Relaxed structures: HgZn7S4Se4

In HgZn7S4Se4, every Hg atom was replaced by Mg or Cd. Each began in the structure of HgZn7S4Se4, and the atoms and the lattice relaxed within its symmetry.

HgZn7S4Se4 (P3m1), relaxed in PBEsol (our DFT code):
{"group": "P3m1", "cell": {"a": 3.913, "c": 25.884}, "sites": [["Hg", "1a", 0, 0, 0.6335], ["S", "1a", 0, 0, 0.3359], ["S", "1a", 0, 0, 0.7297], ["S", "1a", 0, 0, 0.9741], ["S", "1c", "2/3", "1/3", 0.2183], ["Se", "1b", "1/3", "2/3", 0.0955], ["Se", "1b", "1/3", "2/3", 0.584], ["Se", "1c", "2/3", "1/3", 0.4573], ["Se", "1c", "2/3", "1/3", 0.8512], ["Zn", "1a", 0, 0, 0.2459], ["Zn", "1a", 0, 0, 0.8847], ["Zn", "1b", "1/3", "2/3", 0.0013], ["Zn", "1b", "1/3", "2/3", 0.4904], ["Zn", "1c", "2/3", "1/3", 0.1289], ["Zn", "1c", "2/3", "1/3", 0.3631], ["Zn", "1c", "2/3", "1/3", 0.7566]]}

HgZn7S4Se4 (P3m1), relaxed in LDA (CP2K):
{"group": "P3m1", "cell": {"a": 3.879, "c": 25.68}, "sites": [["Hg", "1a", 0, 0, 0.6335], ["S", "1a", 0, 0, 0.3358], ["S", "1a", 0, 0, 0.7299], ["S", "1a", 0, 0, 0.9742], ["S", "1c", "2/3", "1/3", 0.2183], ["Se", "1b", "1/3", "2/3", 0.0955], ["Se", "1b", "1/3", "2/3", 0.5838], ["Se", "1c", "2/3", "1/3", 0.4572], ["Se", "1c", "2/3", "1/3", 0.8512], ["Zn", "1a", 0, 0, 0.2459], ["Zn", "1a", 0, 0, 0.8849], ["Zn", "1b", "1/3", "2/3", 0.0013], ["Zn", "1b", "1/3", "2/3", 0.4903], ["Zn", "1c", "2/3", "1/3", 0.129], ["Zn", "1c", "2/3", "1/3", 0.363], ["Zn", "1c", "2/3", "1/3", 0.7567]]}

MgZn7S4Se4 (P3m1), relaxed in PBEsol (our DFT code):
{"group": "P3m1", "cell": {"a": 3.902, "c": 25.668}, "sites": [["Mg", "1a", 0, 0, 0.6297], ["S", "1a", 0, 0, 0.3381], ["S", "1a", 0, 0, 0.7253], ["S", "1a", 0, 0, 0.9727], ["S", "1c", "2/3", "1/3", 0.2193], ["Se", "1b", "1/3", "2/3", 0.0952], ["Se", "1b", "1/3", "2/3", 0.5887], ["Se", "1c", "2/3", "1/3", 0.4606], ["Se", "1c", "2/3", "1/3", 0.8485], ["Zn", "1a", 0, 0, 0.2473], ["Zn", "1a", 0, 0, 0.8825], ["Zn", "1b", "1/3", "2/3", 0.0002], ["Zn", "1b", "1/3", "2/3", 0.4942], ["Zn", "1c", "2/3", "1/3", 0.1291], ["Zn", "1c", "2/3", "1/3", 0.3656], ["Zn", "1c", "2/3", "1/3", 0.7534]]}

CdZn7S4Se4 (P3m1), relaxed in PBEsol (our DFT code):
{"group": "P3m1", "cell": {"a": 3.912, "c": 25.826}, "sites": [["Cd", "1a", 0, 0, 0.6317], ["S", "1a", 0, 0, 0.3365], ["S", "1a", 0, 0, 0.7286], ["S", "1a", 0, 0, 0.9739], ["S", "1c", "2/3", "1/3", 0.2186], ["Se", "1b", "1/3", "2/3", 0.0955], ["Se", "1b", "1/3", "2/3", 0.5851], ["Se", "1c", "2/3", "1/3", 0.4582], ["Se", "1c", "2/3", "1/3", 0.8507], ["Zn", "1a", 0, 0, 0.2463], ["Zn", "1a", 0, 0, 0.8842], ["Zn", "1b", "1/3", "2/3", 0.0011], ["Zn", "1b", "1/3", "2/3", 0.4913], ["Zn", "1c", "2/3", "1/3", 0.129], ["Zn", "1c", "2/3", "1/3", 0.3637], ["Zn", "1c", "2/3", "1/3", 0.756]]}

CdZn7S4Se4 (P3m1), relaxed in LDA (CP2K):
{"group": "P3m1", "cell": {"a": 3.878, "c": 25.629}, "sites": [["Cd", "1a", 0, 0, 0.6317], ["S", "1a", 0, 0, 0.3364], ["S", "1a", 0, 0, 0.729], ["S", "1a", 0, 0, 0.974], ["S", "1c", "2/3", "1/3", 0.2187], ["Se", "1b", "1/3", "2/3", 0.0955], ["Se", "1b", "1/3", "2/3", 0.5847], ["Se", "1c", "2/3", "1/3", 0.4579], ["Se", "1c", "2/3", "1/3", 0.8508], ["Zn", "1a", 0, 0, 0.2462], ["Zn", "1a", 0, 0, 0.8844], ["Zn", "1b", "1/3", "2/3", 0.0011], ["Zn", "1b", "1/3", "2/3", 0.4911], ["Zn", "1c", "2/3", "1/3", 0.1291], ["Zn", "1c", "2/3", "1/3", 0.3635], ["Zn", "1c", "2/3", "1/3", 0.7562]]}
